Relaxed structures: CeO2

In CeO2, one Ce atom in 16 was replaced by Na or Re. All runs used one cell of 48 atoms, in which the atoms and the lattice relaxed.

Na substituting for Ce in CeO2 (Fm-3m), 1 in 16, spin-polarized, relaxed in PBEsol (our DFT code):
{"group": "Im-3m", "cell": {"a": 10.805}, "sites": [["Ce", "6b", 0, 0, 0.5], ["Ce", "24h", 0, 0.2489, 0.2489], ["Na", "2a", 0, 0, 0], ["O", "16f", 0.1303, 0.1303, 0.1303], ["O", "48k", 0.1242, 0.3752, 0.3752]]}

Na substituting for Ce in CeO2 (Fm-3m), 1 in 16, spin-polarized, relaxed in optPBE-vdW (VASP):
{"group": "Im-3m", "cell": {"a": 10.978}, "sites": [["Ce", "6b", 0, 0, 0.5], ["Ce", "24h", 0, 0.2491, 0.2491], ["Na", "2a", 0, 0, 0], ["O", "16f", 0.1298, 0.1298, 0.1298], ["O", "48k", 0.1244, 0.3751, 0.3751]]}

Na substituting for Ce in CeO2 (Fm-3m), 1 in 16, spin-polarized, relaxed in r2SCAN (our DFT code):
{"group": "Im-3m", "cell": {"a": 10.884}, "sites": [["Ce", "6b", 0, 0, 0.5], ["Ce", "24h", 0, 0.2493, 0.2493], ["Na", "2a", 0, 0, 0], ["O", "16f", 0.1295, 0.1295, 0.1295], ["O", "48k", 0.1245, 0.3751, 0.3751]]}

Re substituting for Ce in CeO2 (Fm-3m), 1 in 16, spin-polarized, relaxed in PBEsol (our DFT code):
48
Lattice="5.4216 -5.4323 -5.4524 5.4216 5.4524 5.4323 5.4014 -5.3824 5.3824" pbc="T T T"
O 4.373 -4.333 -4.295
Ce 8.145 -5.324 -2.726
Ce 5.512 -2.668 -2.682
O 9.473 -6.692 -1.398
O 9.459 -3.929 -1.404
O 6.934 -1.347 -1.371
O 6.75 -4.062 -1.241
Ce 2.724 -2.72 -0.102
Ce 10.815 -5.397 -0.048
Ce 8.086 -2.731 0.068
O 0.985 -0.955 0.961
O 9.458 -6.889 1.316
O 12.171 -6.587 1.301
O 9.48 -4.141 1.307
O 12.189 -3.846 1.323
O 6.632 -1.336 1.342
O 3.887 -1.35 1.357
O 6.934 1.377 1.353
O 12.385 -9.207 1.512
O 6.766 -4.037 1.5
O 9.301 -1.449 1.455
Ce 8.154 -5.481 2.64
Ce 13.5 -5.296 2.63
Ce 5.325 -2.661 2.667
Ce 10.74 -2.684 2.69
Ce 8.086 -0.061 2.737
Ce 5.512 2.688 2.674
O 12.189 -1.316 3.853
O 9.459 1.411 3.935
O 9.598 -6.713 4.032
O 9.33 -4.003 4.009
O 12.094 -4.014 4.02
O 14.834 -3.997 4.003
O 6.766 -1.494 4.043
O 9.48 -1.301 4.147
O 6.75 1.247 4.068
O 4.373 4.301 4.339
O 6.491 -4.366 4.372
Re 16.09 -5.292 5.298
Ce 13.5 -2.623 5.303
Ce 10.823 -5.363 5.369
Ce 10.815 0.054 5.404
Ce 8.154 -2.633 5.487
O 12.171 -1.294 6.593
O 9.598 -4.025 6.719
O 9.473 1.404 6.698
O 9.458 -1.31 6.895
O 12.385 -1.505 9.213
